Tetragonal Sn2PbCdS4 from first principles

This crystal was derived from Sn3ZnS4 (Pm-3m; itself made from Mg3ZnO4 by substitution) by replacing Zn by Cd, then replacing 33.3% of the Sn by Pb in an ordered pattern.

Method
r2SCAN: meta-GGA DFT (VASP), gave the structure
PBEsol: plane-wave DFT (VASP), relaxed for itself
PET-MAD-S 1.6: machine-learned potential, relaxed for itself

Computing times, on virtual CPUs of a shared Intel Xeon server
Method | k-points | One run
r2SCAN (VASP) | 7×7×7 | not given
r2SCAN (GPAW) | 7×7×7 | 1.7 min on 8 CPUs
PBEsol (VASP) | 7×7×7 | not given
LAK (VASP) | 7×7×7 | not given
PET-MAD-S 1.6 | n/a | under 1 s on 1 CPU
One run is the wall time to compute the 8-atom cell from scratch, at fixed geometry with those k-points, plus any analysis of its bands, orbitals and charges, which differs between methods.

A machine-learned potential finds that this structure, once disturbed, distorts and gains at least 26 meV per atom. The formation energy's elemental references include the S8 molecule. The density of states is a broadened average over interpolated bands, and can be 20% or more from the value at the Fermi level itself.

Properties
Property | Method and value
Formation energy (eV/atom) | r2SCAN gives −0.508, PBEsol gives −0.469, PET-MAD-S 1.6 gives −0.535
Volume per atom (Å³) | r2SCAN gives 24.03, PBEsol gives 23.22, PET-MAD-S 1.6 gives 24.21
Bulk modulus (GPa) | PET-MAD-S 1.6 gives 58
Density of states within 0.4 eV of E_F (states/eV per atom) | r2SCAN gives 0.12, PBEsol gives 0.15

It has no band gap in r2SCAN, and the states at the Fermi level are mainly S p and Sn s. Local-orbital BLYP in the program SIESTA disagrees on the volume per atom, giving 26.73 Å³.

Stability
At 0 K, PET-MAD-S 1.6 finds it unstable, with imaginary vibration at the zone centre (down to 122i cm⁻¹).

Structure
{"space_group": "P4/mmm (No. 123)", "abc_angstrom": [5.771, 5.771, 5.77], "angles": [90, 90, 90], "sites": [["S", "1b", 0, 0, 0.5], ["S", "1d", 0.5, 0.5, 0.5], ["S", "2f", 0, 0.5, 0], ["Cd", "1a", 0, 0, 0], ["Pb", "1c", 0.5, 0.5, 0], ["Sn", "2e", 0, 0.5, 0.5]]}